Relaxed structures: Zr2AlN

Biaxial strain was applied to Zr2AlN in the (0001) plane. Positive strain is tensile. Indices refer to the conventional cell of the ordered crystal (P63/mmc). The atoms and the rest of the lattice relaxed, so that the only stress is the imposed one.

Zr2AlN (P63/mmc), -2% biaxial strain in the (0001) plane, relaxed in PBE (VASP):
{"group": "P6_3/mmc", "cell": {"a": 3.188, "c": 14.634}, "sites": [["Al", "2d", "1/3", "2/3", 0.75], ["N", "2a", 0, 0, 0], ["Zr", "4f", "1/3", "2/3", 0.0887]]}

Zr2AlN (P63/mmc), -1% biaxial strain in the (0001) plane, relaxed in PBE (VASP):
{"group": "P6_3/mmc", "cell": {"a": 3.221, "c": 14.522}, "sites": [["Al", "2d", "1/3", "2/3", 0.75], ["N", "2a", 0, 0, 0], ["Zr", "4f", "1/3", "2/3", 0.0886]]}

Zr2AlN (P63/mmc), +1% biaxial strain in the (0001) plane, relaxed in PBE (VASP):
{"group": "P6_3/mmc", "cell": {"a": 3.286, "c": 14.312}, "sites": [["Al", "2d", "1/3", "2/3", 0.75], ["N", "2a", 0, 0, 0], ["Zr", "4f", "1/3", "2/3", 0.0883]]}

Zr2AlN (P63/mmc), +2% biaxial strain in the (0001) plane, relaxed in PBE (VASP):
{"group": "P6_3/mmc", "cell": {"a": 3.318, "c": 14.217}, "sites": [["Al", "2d", "1/3", "2/3", 0.75], ["N", "2a", 0, 0, 0], ["Zr", "4f", "1/3", "2/3", 0.0882]]}

Zr2AlN (P63/mmc), +2% biaxial strain in the (0001) plane, other dimensions held, relaxed in PBE (VASP):
{"group": "P6_3/mmc", "cell": {"a": 3.318, "c": 14.414}, "sites": [["Al", "2d", "1/3", "2/3", 0.75], ["N", "2a", 0, 0, 0], ["Zr", "4f", "1/3", "2/3", 0.0876]]}
